Trigonal BiGaSeTe2 from first principles

This crystal was derived from BiSbSeTe2 (R3m; itself made from Bi2Te3 by substitution) by replacing Sb by Ga.

PBE+D3(BJ): plane-wave DFT (VASP), gave the structure
PET-OMat-S+D3(BJ): machine-learned potential, relaxed for itself

Computing times, on virtual CPUs of a shared server
Method | k-points | One run
PBE+D3(BJ) (VASP) | 7×7×7 | 91 s on 1 CPU
PET-OMat-S+D3(BJ) | n/a | under 1 s on 1 CPU
One run is the wall time to compute the 5-atom cell from scratch, at fixed geometry with those k-points, plus any analysis of its bands, orbitals and charges, which differs between methods.

A machine-learned potential finds that this structure, once disturbed, distorts and gains at least 50 meV per atom.

{"space_group": "R3m (No. 160, hexagonal axes)", "abc_angstrom": [4.109, 4.109, 28.892], "angles": [90, 90, 120], "sites": [["Se", "3a", 0, 0, 0.9922], ["Ga", "3a", 0, 0, 0.603], ["Te", "3a", 0, 0, 0.7903], ["Te", "3a", 0, 0, 0.2221], ["Bi", "3a", 0, 0, 0.3925]]}

Ga has 3 Se at 2.87 and 3 Te at 2.74 Å; Bi has 3 Se at 3.06 and 3 Te at 3.02 Å.

Property | PBE+D3(BJ) | PET-OMat-S+D3(BJ)
Formation energy (eV/atom) | −0.242 | −0.241
Volume per atom (Å³) | 28.16 | 27.99
Highest TO phonon at Γ (cm⁻¹) | 173 | 167

It has no band gap in PBE+D3(BJ). Local-orbital optB88-vdW in the program CP2K disagrees on the volume per atom, giving 30.81 Å³.

At 0 K, PBE+D3(BJ) finds it unstable against strain.